Relaxed structures: Zr5Zn

In Zr5Zn, every Zn atom was replaced by Li, Ga or Hg. Each began in the structure of Zr5Zn, and the atoms and the lattice relaxed within its symmetry.

Zr5Zn (P4/mmm), relaxed in LDA (VASP):
{"group": "P4/mmm", "cell": {"a": 3.117, "c": 12.52}, "sites": [["Zn", "1d", 0.5, 0.5, 0.5], ["Zr", "1a", 0, 0, 0], ["Zr", "2g", 0, 0, 0.3544], ["Zr", "2h", 0.5, 0.5, 0.176]]}

Zr5Zn (P4/mmm), relaxed in HISS (our DFT code):
{"group": "P4/mmm", "cell": {"a": 3.26, "c": 12.517}, "sites": [["Zn", "1d", 0.5, 0.5, 0.5], ["Zr", "1a", 0, 0, 0], ["Zr", "2g", 0, 0, 0.3565], ["Zr", "2h", 0.5, 0.5, 0.1825]]}

Zr5Li (P4/mmm), relaxed in LDA (VASP):
{"group": "P4/mmm", "cell": {"a": 3.109, "c": 12.898}, "sites": [["Li", "1d", 0.5, 0.5, 0.5], ["Zr", "1a", 0, 0, 0], ["Zr", "2g", 0, 0, 0.3398], ["Zr", "2h", 0.5, 0.5, 0.1727]]}

Zr5Li (P4/mmm), relaxed in r2SCAN+SOC (our DFT code):
{"group": "P4/mmm", "cell": {"a": 3.206, "c": 13.099}, "sites": [["Li", "1d", 0.5, 0.5, 0.5], ["Zr", "1a", 0, 0, 0], ["Zr", "2g", 0, 0, 0.3386], ["Zr", "2h", 0.5, 0.5, 0.174]]}

Zr5Li (P4/mmm), relaxed in HSE06 (our DFT code):
{"group": "P4/mmm", "cell": {"a": 3.203, "c": 13.149}, "sites": [["Li", "1d", 0.5, 0.5, 0.5], ["Zr", "1a", 0, 0, 0], ["Zr", "2g", 0, 0, 0.3371], ["Zr", "2h", 0.5, 0.5, 0.1744]]}

Zr5Li (P4/mmm), relaxed in HISS (our DFT code):
{"group": "P4/mmm", "cell": {"a": 3.218, "c": 13.226}, "sites": [["Li", "1d", 0.5, 0.5, 0.5], ["Zr", "1a", 0, 0, 0], ["Zr", "2g", 0, 0, 0.3387], ["Zr", "2h", 0.5, 0.5, 0.1769]]}

Zr5Ga (P4/mmm), relaxed in PBEsol (our DFT code):
{"group": "P4/mmm", "cell": {"a": 3.143, "c": 12.758}, "sites": [["Ga", "1d", 0.5, 0.5, 0.5], ["Zr", "1a", 0, 0, 0], ["Zr", "2g", 0, 0, 0.3527], ["Zr", "2h", 0.5, 0.5, 0.1741]]}

Zr5Ga (P4/mmm), relaxed in LDA (VASP):
{"group": "P4/mmm", "cell": {"a": 3.113, "c": 12.663}, "sites": [["Ga", "1d", 0.5, 0.5, 0.5], ["Zr", "1a", 0, 0, 0], ["Zr", "2g", 0, 0, 0.3528], ["Zr", "2h", 0.5, 0.5, 0.1738]]}

Zr5Ga (P4/mmm), relaxed in MS-PBEl (VASP):
{"group": "P4/mmm", "cell": {"a": 3.199, "c": 12.799}, "sites": [["Ga", "1d", 0.5, 0.5, 0.5], ["Zr", "1a", 0, 0, 0], ["Zr", "2g", 0, 0, 0.3538], ["Zr", "2h", 0.5, 0.5, 0.1756]]}

Zr5Ga (P4/mmm), relaxed in r2SCAN+SOC (our DFT code):
{"group": "P4/mmm", "cell": {"a": 3.232, "c": 12.594}, "sites": [["Ga", "1d", 0.5, 0.5, 0.5], ["Zr", "1a", 0, 0, 0], ["Zr", "2g", 0, 0, 0.3546], ["Zr", "2h", 0.5, 0.5, 0.1775]]}

Zr5Ga (P4/mmm), relaxed in HSE06 (our DFT code):
{"group": "P4/mmm", "cell": {"a": 3.238, "c": 12.583}, "sites": [["Ga", "1d", 0.5, 0.5, 0.5], ["Zr", "1a", 0, 0, 0], ["Zr", "2g", 0, 0, 0.3536], ["Zr", "2h", 0.5, 0.5, 0.1783]]}

Zr5Ga (P4/mmm), relaxed in HISS (our DFT code):
{"group": "P4/mmm", "cell": {"a": 3.305, "c": 12.219}, "sites": [["Ga", "1d", 0.5, 0.5, 0.5], ["Zr", "1a", 0, 0, 0], ["Zr", "2g", 0, 0, 0.3563], ["Zr", "2h", 0.5, 0.5, 0.1837]]}

Zr5Hg (P4/mmm), relaxed in PBEsol (our DFT code):
{"group": "P4/mmm", "cell": {"a": 3.146, "c": 13.187}, "sites": [["Hg", "1d", 0.5, 0.5, 0.5], ["Zr", "1a", 0, 0, 0], ["Zr", "2g", 0, 0, 0.3384], ["Zr", "2h", 0.5, 0.5, 0.1679]]}

Zr5Hg (P4/mmm), relaxed in LDA (VASP):
{"group": "P4/mmm", "cell": {"a": 3.118, "c": 13.089}, "sites": [["Hg", "1d", 0.5, 0.5, 0.5], ["Zr", "1a", 0, 0, 0], ["Zr", "2g", 0, 0, 0.3379], ["Zr", "2h", 0.5, 0.5, 0.1673]]}

Zr5Hg (P4/mmm), relaxed in MS-PBEl (VASP):
{"group": "P4/mmm", "cell": {"a": 3.196, "c": 13.271}, "sites": [["Hg", "1d", 0.5, 0.5, 0.5], ["Zr", "1a", 0, 0, 0], ["Zr", "2g", 0, 0, 0.3401], ["Zr", "2h", 0.5, 0.5, 0.1694]]}

Zr5Hg (P4/mmm), relaxed in r2SCAN+SOC (our DFT code):
{"group": "P4/mmm", "cell": {"a": 3.201, "c": 13.257}, "sites": [["Hg", "1d", 0.5, 0.5, 0.5], ["Zr", "1a", 0, 0, 0], ["Zr", "2g", 0, 0, 0.3405], ["Zr", "2h", 0.5, 0.5, 0.1701]]}

Zr5Hg (P4/mmm), relaxed in HSE06 (our DFT code):
{"group": "P4/mmm", "cell": {"a": 3.234, "c": 13.091}, "sites": [["Hg", "1d", 0.5, 0.5, 0.5], ["Zr", "1a", 0, 0, 0], ["Zr", "2g", 0, 0, 0.3405], ["Zr", "2h", 0.5, 0.5, 0.1723]]}

Zr5Hg (P4/mmm), relaxed in HISS (our DFT code):
{"group": "P4/mmm", "cell": {"a": 3.247, "c": 13.123}, "sites": [["Hg", "1d", 0.5, 0.5, 0.5], ["Zr", "1a", 0, 0, 0], ["Zr", "2g", 0, 0, 0.3422], ["Zr", "2h", 0.5, 0.5, 0.1747]]}

Zr5Hg (P4/mmm), held on the lattice of Zr5Zn, relaxed in r2SCAN (our DFT code):
{"group": "P4/mmm", "cell": {"a": 3.237, "c": 12.488}, "sites": [["Hg", "1d", 0.5, 0.5, 0.5], ["Zr", "1a", 0, 0, 0], ["Zr", "2g", 0, 0, 0.3398], ["Zr", "2h", 0.5, 0.5, 0.1702]]}

Zr5Hg (P4/mmm), held on the lattice of Zr5Zn, relaxed in PBEsol (our DFT code):
{"group": "P4/mmm", "cell": {"a": 3.16, "c": 12.543}, "sites": [["Hg", "1d", 0.5, 0.5, 0.5], ["Zr", "1a", 0, 0, 0], ["Zr", "2g", 0, 0, 0.3379], ["Zr", "2h", 0.5, 0.5, 0.1674]]}

Zr5Hg (P4/mmm), held on the lattice of Zr5Zn, relaxed in LDA (VASP):
{"group": "P4/mmm", "cell": {"a": 3.117, "c": 12.521}, "sites": [["Hg", "1d", 0.5, 0.5, 0.5], ["Zr", "1a", 0, 0, 0], ["Zr", "2g", 0, 0, 0.3373], ["Zr", "2h", 0.5, 0.5, 0.1664]]}

Zr5Hg (P4/mmm), held on the lattice of Zr5Zn, relaxed in MS-PBEl (VASP):
{"group": "P4/mmm", "cell": {"a": 3.239, "c": 12.435}, "sites": [["Hg", "1d", 0.5, 0.5, 0.5], ["Zr", "1a", 0, 0, 0], ["Zr", "2g", 0, 0, 0.3407], ["Zr", "2h", 0.5, 0.5, 0.1704]]}

Zr5Hg (P4/mmm), held on the lattice of Zr5Zn, relaxed in r2SCAN+SOC (our DFT code):
{"group": "P4/mmm", "cell": {"a": 3.238, "c": 12.484}, "sites": [["Hg", "1d", 0.5, 0.5, 0.5], ["Zr", "1a", 0, 0, 0], ["Zr", "2g", 0, 0, 0.341], ["Zr", "2h", 0.5, 0.5, 0.1707]]}

Zr5Hg (P4/mmm), held on the lattice of Zr5Zn, relaxed in HSE06 (our DFT code):
{"group": "P4/mmm", "cell": {"a": 3.241, "c": 12.526}, "sites": [["Hg", "1d", 0.5, 0.5, 0.5], ["Zr", "1a", 0, 0, 0], ["Zr", "2g", 0, 0, 0.3404], ["Zr", "2h", 0.5, 0.5, 0.1718]]}

Zr5Hg (P4/mmm), held on the lattice of Zr5Zn, relaxed in HISS (our DFT code):
{"group": "P4/mmm", "cell": {"a": 3.26, "c": 12.516}, "sites": [["Hg", "1d", 0.5, 0.5, 0.5], ["Zr", "1a", 0, 0, 0], ["Zr", "2g", 0, 0, 0.342], ["Zr", "2h", 0.5, 0.5, 0.1742]]}
